Monoclinic Au6Sb3TeSe2 from first principles

This crystal was modelled from Au2SbTe (R3m) by replacing 66.7% of the Te by Se in an ordered pattern.

We optimised the atoms and lattice with plane-wave PBEsol, keeping the symmetry. For comparison we relaxed it with the machine-learned potential PET-OMAD-S and r2SCAN.

Computing times, on virtual CPUs of a shared AMD EPYC server
Method | k-points | One run
PBEsol | 7×7×7 | 2.9 min on 2 CPUs
r2SCAN | 7×7×7 | 2.4 min on 2 CPUs
PET-OMAD-S | n/a | under 1 s on 1 CPU
One run is the wall time to compute the 12-atom cell from scratch, at fixed geometry with those k-points, plus any analysis of its bands, orbitals and charges, which differs between methods.

The density of states is a broadened average over interpolated bands, and can be 20% or more from the value at the Fermi level itself.

{"space_group": "Cm (No. 8)", "abc_angstrom": [6.955, 12.017, 6.727], "angles": [90, 110.12, 90], "sites": [["Sb", "4b", 0.1457, 0.3293, 0.4429], ["Sb", "2a", 0.1622, 0, 0.4617], ["Se", "4b", 0.4207, 0.166, 0.7683], ["Te", "2a", 0.9269, 0, 0.7815], ["Au", "4b", 0.1688, 0.1718, 0.9906], ["Au", "2a", 0.6515, 0, 0.9886], ["Au", "4b", 0.4095, 0.3384, 0.2235], ["Au", "2a", 0.4063, 0, 0.2259]]}

Method | Formation energy (eV/atom) | Volume per atom (Å³) | Bulk modulus (GPa) | Density of states within 0.4 eV of E_F (states/eV per atom)
PBEsol | −0.043 | 22.00 | n/a | 0.40
PET-OMAD-S | −0.028 | 22.06 | 86 | n/a
r2SCAN | −0.022 | 22.75 | 64 | 0.38

It has no band gap in PBEsol. The hybrid HSE06 in a DFT program has no result, as it relaxes the crystal to another structure.

At 0 K, PBEsol finds no imaginary vibration at the zone centre. Its PBEsol energy of mixing from Au2SbTe and Au2SbSe in the R3m structure is +4 meV/atom.